Crystal record: CdHg3Zn4S8 (P3m1)

The starting structure is that of ZnS (P6_3mc), with 1/8 of the Zn replaced by Cd and 3/8 of the Zn replaced by Hg in one ordered arrangement.

How was it computed?
Our DFT code relaxed the cell in r2SCAN, with our DFT code's soft PAW datasets, plane waves to 500 eV, Gaussian smearing of 0.02 eV. That geometry also served for G0W0@r2SCAN (VASP).

Computing times, on virtual CPUs of a shared AMD EPYC server
Method | k-points | One run
r2SCAN (our DFT code) | 8×8×1 | 90 s on 1 CPU
TASK (VASP) | 8×8×1 | not given
B1WC (VASP) | 4×4×1 | not given
HSE06 (our DFT code) | 4×4×1 | 91 s on 2 CPUs
G0W0@r2SCAN (VASP) | 3×3×1 | not given
One run is the wall time to compute the 16-atom cell from scratch, at fixed geometry with those k-points, plus any analysis of its bands, orbitals and charges, which differs between methods.

The G0W0@r2SCAN gap is rough, as its basis and k-mesh aren't fully converged. Spin-orbit coupling is left out of the properties listed below, though the crystal holds Hg. The formation energy's elemental references include the S8 molecule. For the thermal conductivity, force constants were fitted to randomly displaced supercells, with k-meshes of their own, for the phonons' Boltzmann equation with three-phonon, four-phonon and isotope scattering. The crystal is perfect, ordered and at its 0 K volume, and conduction and scattering by electrons are left out. With r2SCAN or PBEsol, half of about 90 measured crystals came within a fifth and nine in ten within a factor of 2, not counting the softest and most anharmonic, for which no value is given. Heat that tunnels between modes is added, by Wigner's formula. A random alloy can conduct several times less than an ordered one, and tens of times less if its masses differ widely. A learned potential lacks long-range dipole forces, and is typically 10 to 25% from DFT.

Where are the atoms?
The crystal is trigonal (P3m1). Its primitive cell in POSCAR format:
CdHg3Zn4S8
1.0
3.9715 0 0
-1.9858 3.4395 0
0 0 26.4255
S Zn Cd Hg
8 4 1 3
Direct
0.3333 0.6667 0.5771
0 0 0.9826
0.6667 0.3333 0.2119
0 0 0.3482
0.6667 0.3333 0.8487
0.6667 0.3333 0.4629
0 0 0.7126
0.3333 0.6667 0.0978
0.6667 0.3333 0.1243
0.3333 0.6667 0.0097
0.6667 0.3333 0.3747
0.3333 0.6667 0.4895
0 0 0.8869
0.6667 0.3333 0.7534
0 0 0.2526
0 0 0.6175

What is known of its stability?
At 0 K, r2SCAN finds no imaginary vibration at the zone centre.

What does the calculation predict?
Property | Method and value
Band gap (eV) | r2SCAN gives 0.69, G0W0@r2SCAN gives 1.12
Formation energy (eV/atom) | r2SCAN gives −0.650
Volume per atom (Å³) | r2SCAN gives 22.56
Mean lattice thermal conductivity at 300 K (W/(m K)) | r2SCAN gives 1.10

In r2SCAN the gap is direct; the valence edge is mainly S p; the conduction edge is mainly Hg s and S s. With a new fit of force constants to other supercells, with denser k-meshes, and a denser mesh of phonons, r2SCAN gives a mean lattice thermal conductivity at 300 K of 0.99 W/(m K). LDA in the program Quantum ESPRESSO disagrees on the band gap, giving 0.10 eV. Local-orbital LDA in the program CP2K disagrees on the band gap, giving 0.21 eV. mBJ in the program VASP has no result, as it failed a test of convergence.